Orthorhombic HoFe6Al6 from first principles

The starting structure is Materials Project mp-1224088.

VASP relaxed the atoms and the lattice in PBE, with PBE PAW potentials (Al, Fe_pv, Ho_3), a 520 eV cutoff, Gaussian smearing of 0.1 eV and 6×6×6 k-points along the computed cell's own vectors. The spins are collinear and spin–orbit coupling is left out, so no moment has an orbital part. An atom's moment is the part within a sphere round it, so the atoms' moments needn't add up to the cell's. In a test, such moments on V to Ni lay typically 0.2 to 0.4 μB from measured ordered moments. In a test, a search of spin orders like the one below ended with antiparallel spins for three in four known antiferromagnets, and with parallel ones for seven in eight ferromagnets.

Computing times, on virtual CPUs of a shared server
Method | k-points | Work | Runs | Total CPU time
PBE (VASP) | 6×6×6 | 1 cell of 13 atoms, relaxed | 6 | 3.6 h
A total includes any relaxation, mostly from another method's geometry, and further runs for band edges, spin states, other properties or references, whose cells and meshes can differ.

The 4f electrons of Ho are frozen in the core, as in Ho³⁺, so no computed moment includes theirs. By Hund's rules the free ion has 10 μB, from spin and orbit together, and a crystal's field can lower that. The PBE formation energy is against the pure elements, each relaxed by the same method, and has no fitted corrections. In a test on known compounds, such values lay typically 0.05 eV per atom from measured enthalpies, and over 0.18 in one case of ten. It doesn't show whether the crystal is stable against other compounds.

The crystal is orthorhombic, Immm (No. 71), with a = 4.983 Å, b = 8.492 Å, c = 8.621 Å. These and the sites are of the conventional cell, and the computed one has 13 atoms.

Element | Site | Position | Spin moment in PBE, without the 4f electrons of Ho (μB)
Al | 4i | 0, 0, 0.3462 | −0.04
Al | 4g | 0, 0.3368, 0 | −0.03
Al | 4j | 1/2, 0, 0.1913 | −0.04
Fe | 8k | 1/4, 1/4, 1/4 | 1.77
Fe | 4h | 1/2, 0.2404, 0 | 1.86
Ho | 2a | 0, 0, 0 | −0.25

Net spin moment of the 13-atom cell, without the 4f electrons of Ho: PBE gives 10.00 μB
Formation energy: PBE gives −0.387 eV/atom
Volume: PBE gives 14.03 Å³ per atom

In PBE the state given has parallel spins, and no gap or one of under 0.1 eV. Its spins started with sizes of 3 μB on Fe. The crystal was first relaxed from a start with parallel spins, and two other patterns of signs were then tried at that geometry. The first state is the one given. The nearest other had antiparallel spins that cancel, and lay 16 meV per atom of Fe above it. An order that wasn't tried may lie lower. The relaxation kept the symmetry of the atoms and their starting spins. Any distortions of under 0.02 Å were then averaged out.

The measured saturation moment per atom is 0 μB at 4 K (Gorbunov et al., 2015; on samples of about this composition whose sites are disordered; it includes the orbital moment).